Relaxed structures: Cs2NaTlF6

One point defect at a time was put into Cs2NaTlF6: Na vacancy; Cs vacancy; Na interstitial. The perfect cell has 40 atoms. Its lattice was held, and the atoms relaxed.

Cs2NaTlF6 (Fm-3m), relaxed in r2SCAN:
{"group": "Fm-3m", "cell": {"a": 8.992}, "sites": [["Cs", "8c", 0.25, 0.25, 0.25], ["F", "24e", 0, 0, 0.2577], ["Na", "4a", 0, 0, 0], ["Tl", "4b", 0, 0, 0.5]]}

Cs2NaTlF6 (Fm-3m), relaxed in PBEsol:
{"group": "Fm-3m", "cell": {"a": 8.989}, "sites": [["Cs", "8c", 0.25, 0.25, 0.25], ["F", "24e", 0, 0, 0.2576], ["Na", "4a", 0, 0, 0], ["Tl", "4b", 0, 0, 0.5]]}

Cs2NaTlF6 (Fm-3m), relaxed in r2SCAN+D3(BJ)-ATM:
{"group": "Fm-3m", "cell": {"a": 8.958}, "sites": [["Cs", "8c", 0.25, 0.25, 0.25], ["F", "24e", 0, 0, 0.2571], ["Na", "4a", 0, 0, 0], ["Tl", "4b", 0, 0, 0.5]]}

A neutral Na vacancy in Cs2NaTlF6 (Fm-3m), 40-atom cell, spin-polarized, relaxed in r2SCAN:
{"group": "Pm-3m", "cell": {"a": 8.992}, "sites": [["Cs", "8g", 0.2474, 0.2474, 0.2474], ["F", "6e", 0, 0, 0.2669], ["F", "6f", 0.2576, 0.5, 0.5], ["F", "12h", 0, 0.243, 0.5], ["Na", "3c", 0, 0.5, 0.5], ["Tl", "1b", 0.5, 0.5, 0.5], ["Tl", "3d", 0, 0, 0.5]]}

A neutral Na vacancy in Cs2NaTlF6 (Fm-3m), 40-atom cell, spin-polarized, relaxed in PBEsol:
{"group": "Pm-3m", "cell": {"a": 8.989}, "sites": [["Cs", "8g", 0.2468, 0.2468, 0.2468], ["F", "6e", 0, 0, 0.2665], ["F", "6f", 0.2577, 0.5, 0.5], ["F", "12h", 0, 0.243, 0.5], ["Na", "3c", 0, 0.5, 0.5], ["Tl", "1b", 0.5, 0.5, 0.5], ["Tl", "3d", 0, 0, 0.5]]}

A neutral Na vacancy in Cs2NaTlF6 (Fm-3m), 40-atom cell, spin-polarized, relaxed in r2SCAN+D3(BJ)-ATM:
{"group": "Pm-3m", "cell": {"a": 8.958}, "sites": [["Cs", "8g", 0.2474, 0.2474, 0.2474], ["F", "6e", 0, 0, 0.266], ["F", "6f", 0.2569, 0.5, 0.5], ["F", "12h", 0, 0.2435, 0.5], ["Na", "3c", 0, 0.5, 0.5], ["Tl", "1b", 0.5, 0.5, 0.5], ["Tl", "3d", 0, 0, 0.5]]}

A neutral Cs vacancy in Cs2NaTlF6 (Fm-3m), 40-atom cell, spin-polarized, relaxed in r2SCAN:
{"group": "P-43m", "cell": {"a": 8.992}, "sites": [["Cs", "1b", 0.5, 0.5, 0.5], ["Cs", "3c", 0, 0.5, 0.5], ["Cs", "3d", 0, 0, 0.5], ["F", "12i", 0.0091, 0.2586, 0.2586], ["F", "12i", 0.2506, 0.2506, 0.4907], ["Na", "4e", 0.2458, 0.2458, 0.7542], ["Tl", "4e", 0.248, 0.248, 0.248]]}

A neutral Cs vacancy in Cs2NaTlF6 (Fm-3m), 40-atom cell, spin-polarized, relaxed in PBEsol:
{"group": "P-43m", "cell": {"a": 8.989}, "sites": [["Cs", "1b", 0.5, 0.5, 0.5], ["Cs", "3c", 0, 0.5, 0.5], ["Cs", "3d", 0, 0, 0.5], ["F", "12i", 0.0096, 0.2598, 0.2598], ["F", "12i", 0.251, 0.251, 0.4913], ["Na", "4e", 0.2454, 0.2454, 0.7546], ["Tl", "4e", 0.2487, 0.2487, 0.2487]]}

A neutral Cs vacancy in Cs2NaTlF6 (Fm-3m), 40-atom cell, spin-polarized, relaxed in r2SCAN+D3(BJ)-ATM:
{"group": "P-43m", "cell": {"a": 8.958}, "sites": [["Cs", "1b", 0.5, 0.5, 0.5], ["Cs", "3c", 0, 0.5, 0.5], ["Cs", "3d", 0, 0, 0.5], ["F", "12i", 0.0083, 0.2583, 0.2583], ["F", "12i", 0.2506, 0.2506, 0.4912], ["Na", "4e", 0.246, 0.246, 0.754], ["Tl", "4e", 0.2478, 0.2478, 0.2478]]}

A neutral Na interstitial in Cs2NaTlF6 (Fm-3m), 40-atom cell, spin-polarized, relaxed in r2SCAN:
{"group": "Cmmm", "cell": {"a": 12.717, "b": 12.717, "c": 8.992}, "sites": [["Cs", "4k", 0, 0, 0.302], ["Cs", "4l", 0, 0.5, 0.2455], ["Cs", "8m", 0.25, 0.25, 0.2462], ["F", "8n", 0, 0.2435, 0.2498], ["F", "8o", 0.2475, 0, 0.2594], ["F", "8p", 0.1195, 0.1188, 0], ["F", "8p", 0.1268, 0.3747, 0], ["F", "8q", 0.1249, 0.3785, 0.5], ["F", "8q", 0.1336, 0.1229, 0.5], ["Na", "2a", 0, 0, 0], ["Na", "4g", 0.2477, 0.5, 0], ["Na", "4j", 0, 0.2534, 0.5], ["Tl", "4h", 0.2435, 0.5, 0.5], ["Tl", "4i", 0, 0.2539, 0]]}

A neutral Na interstitial in Cs2NaTlF6 (Fm-3m), 40-atom cell, spin-polarized, relaxed in PBEsol (doubtful):
{"group": "Cmmm", "cell": {"a": 12.713, "b": 12.713, "c": 8.989}, "sites": [["Cs", "4k", 0, 0, 0.305], ["Cs", "4l", 0, 0.5, 0.2493], ["Cs", "8m", 0.25, 0.25, 0.2498], ["F", "8n", 0, 0.2447, 0.2454], ["F", "8o", 0.2461, 0, 0.256], ["F", "8p", 0.1185, 0.1213, 0], ["F", "8p", 0.1249, 0.373, 0], ["F", "8q", 0.1244, 0.3772, 0.5], ["F", "8q", 0.1303, 0.1243, 0.5], ["Na", "2a", 0, 0, 0], ["Na", "4g", 0.2468, 0.5, 0], ["Na", "4j", 0, 0.2534, 0.5], ["Tl", "4h", 0.2445, 0.5, 0.5], ["Tl", "4i", 0, 0.2536, 0]]}

A neutral Na interstitial in Cs2NaTlF6 (Fm-3m), 40-atom cell, spin-polarized, relaxed in r2SCAN+D3(BJ)-ATM:
{"group": "Cmmm", "cell": {"a": 12.668, "b": 12.668, "c": 8.958}, "sites": [["Cs", "4k", 0, 0, 0.302], ["Cs", "4l", 0, 0.5, 0.2455], ["Cs", "8m", 0.25, 0.25, 0.2461], ["F", "8n", 0, 0.2433, 0.2503], ["F", "8o", 0.2473, 0, 0.2588], ["F", "8p", 0.1199, 0.1189, 0], ["F", "8p", 0.127, 0.3751, 0], ["F", "8q", 0.1246, 0.3783, 0.5], ["F", "8q", 0.1336, 0.1235, 0.5], ["Na", "2a", 0, 0, 0], ["Na", "4g", 0.2479, 0.5, 0], ["Na", "4j", 0, 0.2531, 0.5], ["Tl", "4h", 0.2435, 0.5, 0.5], ["Tl", "4i", 0, 0.254, 0]]}
